Crystal record: TmCo12B6 (R-3m)

The starting structure is Materials Project mp-1205300.

Method
VASP relaxed the atoms and the lattice in PBE, with PBE PAW potentials (B, Co, Tm_3), a 520 eV cutoff, Gaussian smearing of 0.1 eV and 5×5×5 k-points along the computed cell's own vectors. The spins are collinear and spin–orbit coupling is left out, so no moment has an orbital part. An atom's moment is the part within a sphere round it, so the atoms' moments needn't add up to the cell's. In a test, such moments on V to Ni lay typically 0.2 to 0.4 μB from measured ordered moments. In a test, a search of spin orders like the one below ended with antiparallel spins for three in four known antiferromagnets, and with parallel ones for seven in eight ferromagnets.

Computing times, on virtual CPUs of a shared Intel Xeon server
Method | k-points | Work | Runs | Total CPU time
PBE (VASP) | 5×5×5 | 1 cell of 19 atoms, relaxed | 4 | 94 min
A total includes any relaxation, mostly from another method's geometry, and further runs for band edges, spin states, other properties or references, whose cells and meshes can differ.

The 4f electrons of Tm are frozen in the core, as in Tm³⁺, so no computed moment includes theirs. By Hund's rules the free ion has 7 μB, from spin and orbit together, and a crystal's field can lower that. The PBE formation energy is against the pure elements, each relaxed by the same method, and has no fitted corrections. In a test on known compounds, such values lay typically 0.05 eV per atom from measured enthalpies, and over 0.18 in one case of ten. It doesn't show whether the crystal is stable against other compounds.

Results
Property | Method and value
Net spin moment of the 19-atom cell, without the 4f electrons of Tm | PBE gives 7.02 μB
Formation energy | PBE gives −0.347 eV/atom
Volume | PBE gives 9.83 Å³ per atom

In PBE the state given has parallel spins, and no gap or one of under 0.1 eV. Its spins started with sizes of 2.5 μB on Co. The crystal was first relaxed from a start with parallel spins, and two other patterns of signs were then tried at that geometry. The first state is the one given. The nearest other had no atom with a moment of 0.1 μB or more, with a net moment of 0.00 μB for this cell, and lay 28 meV per atom of Co above it. An order that wasn't tried may lie lower. The relaxation kept the symmetry of the atoms and their starting spins. Any distortions of under 0.02 Å were then averaged out.

Structure
The crystal is trigonal, R-3m (No. 166, hexagonal axes), with a = 9.365 Å, c = 7.380 Å. These and the sites are of the conventional cell, and the computed one has 19 atoms.

Element | Site | Position | Spin moment in PBE, without the 4f electrons of Tm (μB)
B | 18h | 0.1846, 0.3691, 0.0486 | −0.04
Co | 18g | 0, 0.3679, 1/2 | 0.35
Co | 18h | 0.0896, 0.1792, 0.3653 | 0.91
Tm | 3a | 0, 0, 0 | −0.10